Ti2Co4AgIr (P4/mmm)

This crystal was built from TiCo2Pt (P4/mmm) by making a 1 + 1 superlattice of Pt and Ir (001) planes, then replacing Pt by Ag.

r2SCAN: meta-GGA DFT (VASP), gave the structure
PBEsol: plane-wave DFT (GPAW), relaxed for itself
MACE-MPA-0: machine-learned potential, relaxed for itself
optB86b-vdW: plane-wave DFT (VASP), at the r2SCAN geometry

Computing times, on virtual CPUs of a shared Intel Xeon server
Method | k-points | One run
r2SCAN (VASP) | 10×10×5 | not given
r2SCAN (GPAW) | 10×10×5 | 4.1 min on 8 CPUs
PBEsol (GPAW) | 10×10×5 | 79 s on 8 CPUs
optB86b-vdW (VASP) | 10×10×5 | not given
r2SCAN+rVV10 (VASP) | 10×10×5 | not given
r2SCAN-L (VASP) | 10×10×5 | not given
MACE-MPA-0 | n/a | under 1 s on 1 CPU
One run is the wall time to compute the 8-atom cell from scratch, at fixed geometry with those k-points, plus any analysis of its bands, orbitals and charges, which differs between methods.

The properties listed below are for a state with no moment on Co. The density of states is a broadened average over interpolated bands, and can be 20% or more from the value at the Fermi level itself.

{"space_group": "P4/mmm (No. 123)", "abc_angstrom": [3.754, 3.754, 7.116], "angles": [90, 90, 90], "sites": [["Ti", "1a", 0, 0, 0], ["Ti", "1b", 0, 0, 0.5], ["Co", "4i", 0, 0.5, 0.2463], ["Ir", "1c", 0.5, 0.5, 0], ["Ag", "1d", 0.5, 0.5, 0.5]]}

Property | r2SCAN | PBEsol | MACE-MPA-0 | optB86b-vdW
Formation energy (eV/atom) | −0.102 | −0.247 | −0.202 | n/a
Volume per atom (Å³) | 12.54 | 12.36 | 12.93 | n/a
Bulk modulus (GPa) | n/a | n/a | 206 | n/a
Density of states at E_F (states/eV per atom) | 0.90 | 0.99 | n/a | 1.01

It has no band gap in r2SCAN, and the states at the Fermi level are mainly Co d.

At 0 K, MACE-MPA-0 finds no imaginary vibration in a supercell of 32 atoms.